Relaxed structures: AuCu2Sn

Films of AuCu2Sn with (100) faces were cut to different thicknesses. Each has the bulk's composition, and bare surfaces. Indices refer to the conventional cell of the ordered crystal (Ama2). The in-plane lattice was held at the bulk's, and all atoms relaxed.

The (100) surface of AuCu2Sn (Ama2), 4.4 Å film, relaxed in PBE (GPAW):
8
Lattice="5.7037 0 0 -2.8518 5.256 0 0 0 15.217" pbc="T T F"
Au 1.42 0.96 6.39
Sn 0.004 3.536 6.425
Cu 4.327 0.774 6.592
Cu 2.804 3.691 6.595
Cu -0.048 1.565 8.622
Cu 1.475 4.482 8.625
Sn 2.856 1.72 8.792
Au -1.431 4.296 8.827

The (100) surface of AuCu2Sn (Ama2), 6.7 Å film, relaxed in PBE (GPAW):
12
Lattice="5.7037 0 0 -2.8518 5.256 0 0 0 17.4339" pbc="T T F"
Sn 0.024 3.509 6.206
Au 1.312 0.931 6.499
Cu 2.814 3.758 6.601
Cu 4.277 0.716 6.652
Cu -0.117 1.619 8.717
Sn 2.848 1.858 8.717
Au -1.164 4.196 8.717
Cu 1.543 4.442 8.717
Cu 4.277 0.716 10.782
Cu 2.814 3.758 10.833
Au 1.312 0.931 10.935
Sn 0.024 3.509 11.228

The (100) surface of AuCu2Sn (Ama2), 8.9 Å film, relaxed in PBE (GPAW):
16
Lattice="5.7037 0 0 -2.8518 5.256 0 0 0 19.6509" pbc="T T F"
Sn 0.021 3.527 6.302
Au 1.295 0.919 6.43
Cu 4.303 0.692 6.603
Cu 2.788 3.767 6.611
Sn 2.89 1.819 8.568
Cu -0.086 1.533 8.738
Au -1.301 4.224 8.772
Cu 1.498 4.457 8.762
Cu 4.35 0.799 10.889
Au 1.551 1.032 10.879
Cu 2.765 3.723 10.912
Sn 0.039 3.437 11.083
Cu -0.064 1.489 13.039
Cu 1.451 4.564 13.047
Au -1.557 4.337 13.221
Sn 2.872 1.729 13.349
